Relaxed structures: Pd3NiCu2

Films of Pd3NiCu2 with (110) faces were cut to different thicknesses. Each has the bulk's composition, and bare surfaces. The in-plane lattice was held at the bulk's, and all atoms relaxed.

The (110) surface of Pd3NiCu2 (P4/mmm), 4.1 Å film, spin-polarized, relaxed in PBEsol:
12
Lattice="9.0419 0 0 0 4.1349 0 0 0 15.0681" pbc="T T F"
Pd 1.473 0 6.522
Pd 4.521 0 6.541
Pd 7.568 0 6.522
Cu 3 2.067 6.516
Cu 6.042 2.067 6.516
Ni 0 2.067 6.553
Ni 0 0 8.515
Pd 1.473 2.067 8.546
Pd 4.521 2.067 8.527
Pd 7.568 2.067 8.546
Cu 3 0 8.552
Cu 6.042 0 8.552

The (110) surface of Pd3NiCu2 (P4/mmm), 6.2 Å film, spin-polarized, relaxed in PBEsol:
18
Lattice="9.0419 0 0 0 4.1349 0 0 0 17.1363" pbc="T T F"
Pd 1.467 0 6.533
Pd 4.521 0 6.523
Pd 7.574 0 6.533
Cu 3.005 2.067 6.509
Cu 6.037 2.067 6.509
Ni 0 2.067 6.578
Ni 0 0 8.568
Cu 3.014 0 8.568
Cu 6.028 0 8.568
Pd 1.498 2.067 8.568
Pd 4.521 2.067 8.568
Pd 7.543 2.067 8.568
Pd 1.467 0 10.603
Pd 4.521 0 10.614
Pd 7.574 0 10.603
Ni 0 2.067 10.559
Cu 3.005 2.067 10.628
Cu 6.037 2.067 10.628

The (110) surface of Pd3NiCu2 (P4/mmm), 8.3 Å film, spin-polarized, relaxed in PBEsol:
24
Lattice="9.0419 0 0 0 4.1349 0 0 0 19.2044" pbc="T T F"
Pd 1.462 0 6.548
Pd 4.521 0 6.514
Pd 7.58 0 6.548
Cu 2.994 2.067 6.503
Cu 6.048 2.067 6.503
Ni 0 2.067 6.581
Ni 0 0 8.598
Cu 3.024 0 8.559
Cu 6.018 0 8.559
Pd 1.501 2.067 8.579
Pd 4.521 2.067 8.553
Pd 7.54 2.067 8.579
Pd 1.501 0 10.625
Pd 7.54 0 10.625
Ni 0 2.067 10.606
Cu 3.024 2.067 10.645
Cu 6.018 2.067 10.645
Pd 4.521 0 10.651
Ni 0 0 12.624
Cu 2.994 0 12.702
Cu 6.048 0 12.702
Pd 1.462 2.067 12.657
Pd 4.521 2.067 12.691
Pd 7.58 2.067 12.657
